Computed properties of Ga8P5N3 (I4/mmm)

Ga8P5N3 was built from GaN (P63mc) by relaxing it anew from the rocksalt structure, then replacing 62.5% of the N by P in an ordered pattern.

Method
VASP relaxed the cell in PBE, with PBE PAW potentials (N, P, Ga_d), a 520 eV cutoff, Gaussian smearing of 0.1 eV. A copy was also relaxed with the machine-learned potential MACE-MPA-0.

Computing times, on virtual CPUs of a shared server
Method | k-points | One run
PBE (VASP) | 6×6×6 | 3.1 min on 4 CPUs
MACE-MPA-0 | n/a | under 1 s on 1 CPU
One run is the wall time to compute the 16-atom cell from scratch, at fixed geometry with those k-points, plus any analysis of its bands, orbitals and charges, which differs between methods.

A machine-learned potential finds that this structure, once disturbed, distorts and gains at least 365 meV per atom. The density of states is a broadened average over interpolated bands, and can be 20% or more from the value at the Fermi level itself. The formation energy's elemental references include orthorhombic P.

Structure
data_Ga8P5N3
_symmetry_space_group_name_H-M 'I4/mmm'
_symmetry_Int_Tables_number 139
_cell_length_a 6.922
_cell_length_b 6.922
_cell_length_c 9.755
_cell_angle_alpha 90
_cell_angle_beta 90
_cell_angle_gamma 90
loop_
_atom_site_label
_atom_site_fract_x
_atom_site_fract_y
_atom_site_fract_z
Ga1 0.2406 0.2406 0
Ga2 0 0.5 0.25
Ga3 0 0 0.2217
P1 0.25 0.25 0.25
P2 0 0 0.5
N1 0 0.5 0
N2 0 0 0

Properties
Method | Formation energy (eV/atom) | Volume per atom (Å³) | Density of states within 0.4 eV of E_F (states/eV per atom)
PBE | 0.270 | 14.61 | 0.39
MACE-MPA-0 | 0.169 | 14.15 | n/a

It has no band gap in PBE, and the states at the Fermi level are mainly P p and N p.

Stability
At 0 K, MACE-MPA-0 finds it unstable, with imaginary vibration at the zone centre (down to 251i cm⁻¹). In PBE it is unstable against its elements.